Trigonal W3V3C2N4 from first principles

This crystal was derived from W3Mo3C2N4 (P3m1; itself made from MoN by substitution) by replacing Mo by V.

PBE: plane-wave DFT (VASP), gave the structure
PET-OMat-S: machine-learned potential, relaxed for itself

Computing times, on virtual CPUs of a shared server
Method | k-points | One run
PBE (VASP) | 12×12×2 | 2.5 min on 2 CPUs
PET-OMat-S | n/a | under 1 s on 1 CPU
One run is the wall time to compute the 12-atom cell from scratch, at fixed geometry with those k-points, plus any analysis of its bands, orbitals and charges, which differs between methods.

The density of states is a broadened average over interpolated bands, and can be 20% or more from the value at the Fermi level itself. The formation energy's elemental references include diamond-cubic C.

The crystal is trigonal, P3m1 (No. 156), with a = 2.840 Å, c = 16.626 Å. Its sites are C 1a (0, 0, 0.0876), 1a (0, 0, 0.4043); N 1c (2/3, 1/3, 0.2454), 1c (2/3, 1/3, 0.5804), 1a (0, 0, 0.7549), 1c (2/3, 1/3, 0.9287); V 1b (1/3, 2/3, 0.0091), 1b (1/3, 2/3, 0.1669), 1b (1/3, 2/3, 0.3239); W 1b (1/3, 2/3, 0.4895), 1b (1/3, 2/3, 0.6667), 1b (1/3, 2/3, 0.8425).

Formation energy (eV/atom): PBE gives −0.437, PET-OMat-S gives −0.464
Volume per atom (Å³): PBE gives 9.68, PET-OMat-S gives 9.69
Bulk modulus (GPa): PET-OMat-S gives 330
Density of states within 0.4 eV of E_F (states/eV per atom): PBE gives 0.49

It has no band gap in PBE, and the states at the Fermi level are mainly V d and W d.

At 0 K, PET-OMat-S finds no imaginary vibration in a supercell of 48 atoms.